Relaxed structures: Cu2CdSnTe4

The amount of S in Cu2CdSnTe4 was varied, by putting it in place of one Te atom in cells of 32, 16 and 8 atoms. In each cell the atoms and the lattice relaxed.

S substituting for Te in Cu2CdSnTe4 (I-42m), 6.25% S, relaxed in r2SCAN (VASP):
32
Lattice="6.2185 -6.2185 0.0125 -6.2221 -6.2221 0 6.2079 0.0141 -12.2505" pbc="T T T"
Cd 6.193 -6.193 -12.157
Sn 3.143 -3.143 -12.202
Te 4.543 -7.748 -10.452
Te 1.542 -4.667 -10.477
Te 7.748 -4.543 -10.452
Te 4.667 -1.542 -10.477
Cu 6.182 -9.287 -9.209
Cu 9.287 -6.182 -9.209
Cu 2.896 -6.334 -8.988
Cu 6.334 -2.896 -8.988
Te 4.677 -10.899 -7.885
Te 7.751 -7.751 -7.856
Te 4.686 -4.686 -7.895
S 1.473 -7.695 -7.775
Cd 2.996 -9.218 -6.284
Sn 0.062 -6.284 -6.23
Sn 6.205 -6.205 -6.119
Cd 3.119 -3.119 -6.138
Te 1.57 -10.863 -4.435
Te -1.482 -7.78 -4.428
Te 4.641 -7.792 -4.435
Te 1.558 -4.74 -4.428
Cu -3.082 -6.219 -3.131
Cu -0.004 -3.14 -3.131
Cu 0.038 -9.336 -3.037
Cu 3.114 -6.26 -3.037
Te 1.586 -1.586 -1.807
Te -1.546 -4.676 -1.744
Te 4.663 -4.663 -1.743
Te 1.578 -7.8 -1.642
Sn 3.111 -3.111 -0.006
Cd 0.024 -0.024 -0.022

S substituting for Te in Cu2CdSnTe4 (I-42m), 6.25% S, relaxed in PBEsol (GPAW):
32
Lattice="6.1538 -6.1538 0.0125 -6.1556 -6.1556 0 6.1424 0.0133 -12.1304" pbc="T T T"
Sn 3.11 -3.11 -12.083
Cd 6.123 -6.123 -12.038
Te 1.518 -4.632 -10.361
Te 4.632 -1.518 -10.361
Te 4.507 -7.652 -10.338
Te 7.652 -4.507 -10.338
Cu 6.121 -9.189 -9.122
Cu 9.189 -6.121 -9.122
Cu 2.878 -6.264 -8.899
Cu 6.264 -2.878 -8.899
Te 4.615 -10.771 -7.82
Te 7.684 -7.684 -7.787
Te 4.63 -4.63 -7.836
S 1.476 -7.632 -7.713
Cd 2.964 -9.12 -6.222
Sn 0.063 -6.218 -6.17
Sn 6.141 -6.141 -6.056
Cd 3.092 -3.092 -6.081
Te 1.566 -10.734 -4.378
Te -1.481 -7.708 -4.373
Te 4.578 -7.722 -4.378
Te 1.552 -4.675 -4.373
Cu -3.053 -6.153 -3.1
Cu -0.003 -3.103 -3.1
Cu 0.036 -9.231 -3.007
Cu 3.075 -6.192 -3.007
Te 1.558 -1.558 -1.799
Te -1.519 -4.637 -1.743
Te 4.628 -4.628 -1.737
Te 1.547 -7.703 -1.633
Sn 3.081 -3.081 -0.006
Cd 0.024 -0.024 -0.02

S substituting for Te in Cu2CdSnTe4 (I-42m), 12.5% S, relaxed in r2SCAN (VASP):
16
Lattice="3.0747 3.1017 -6.0904 3.1017 3.0747 6.0904 6.1749 -6.1749 0.0273" pbc="T T T"
Cu 3.236 0.177 -2.864
Cu 6 2.94 -2.864
Te 7.749 -1.573 -1.728
S 4.585 1.592 -1.647
Cd 6.076 0.1 -0.088
Sn 3.188 2.989 -0.073
Te 4.583 -1.514 1.738
Te 1.598 1.514 1.724
Te 7.69 1.594 1.738
Te 4.662 4.578 1.724
Cu 6.172 -3.086 3.003
Cu 9.263 0.004 3.003
Te 4.679 1.498 4.33
Te 7.727 -1.551 4.36
Sn 6.192 -0.016 6.099
Cd 3.115 3.061 6.07

S substituting for Te in Cu2CdSnTe4 (I-42m), 12.5% S, relaxed in PBEsol (GPAW):
16
Lattice="3.0416 3.0661 -6.029 3.0661 3.0416 6.029 6.1142 -6.1142 0.0248" pbc="T T T"
Cu 3.194 0.173 -2.834
Cu 5.934 2.913 -2.834
Te 7.656 -1.548 -1.722
S 4.551 1.557 -1.638
Cd 6.013 0.095 -0.087
Sn 3.152 2.956 -0.069
Te 4.54 -1.481 1.733
Te 1.565 1.487 1.722
Te 7.589 1.568 1.733
Te 4.621 4.543 1.722
Cu 6.104 -3.051 2.964
Cu 9.159 0.004 2.964
Te 7.667 -1.559 4.304
Te 4.626 1.482 4.267
Sn 6.135 -0.027 6.036
Cd 3.092 3.016 6.005

S substituting for Te in Cu2CdSnTe4 (I-42m), 25% S, relaxed in r2SCAN (VASP):
8
Lattice="-0.0095 -6.0877 0.0233 -6.0877 -0.0095 -0.0233 3.0161 -3.0161 -5.9761" pbc="T T T"
Te -1.551 -7.584 -4.285
Te 1.487 -4.546 -4.285
Cu -2.924 -5.904 -2.875
Cu -0.193 -3.173 -2.875
Te -4.517 -1.58 -1.77
S -1.566 -4.531 -1.641
Cd -0.093 -6.005 -0.1
Sn -2.944 -3.154 -0.072

S substituting for Te in Cu2CdSnTe4 (I-42m), 25% S, relaxed in PBEsol (GPAW):
8
Lattice="0.0003 -6.0246 0.0211 -6.0246 0.0003 -0.0211 2.9917 -2.9917 -5.9236" pbc="T T T"
Te -1.544 -7.514 -4.231
Te 1.49 -4.48 -4.231
Cu -2.894 -5.839 -2.854
Cu -0.185 -3.13 -2.854
Te -4.476 -1.548 -1.764
S -1.521 -4.503 -1.638
Cd -0.077 -5.947 -0.107
Sn -2.901 -3.123 -0.068
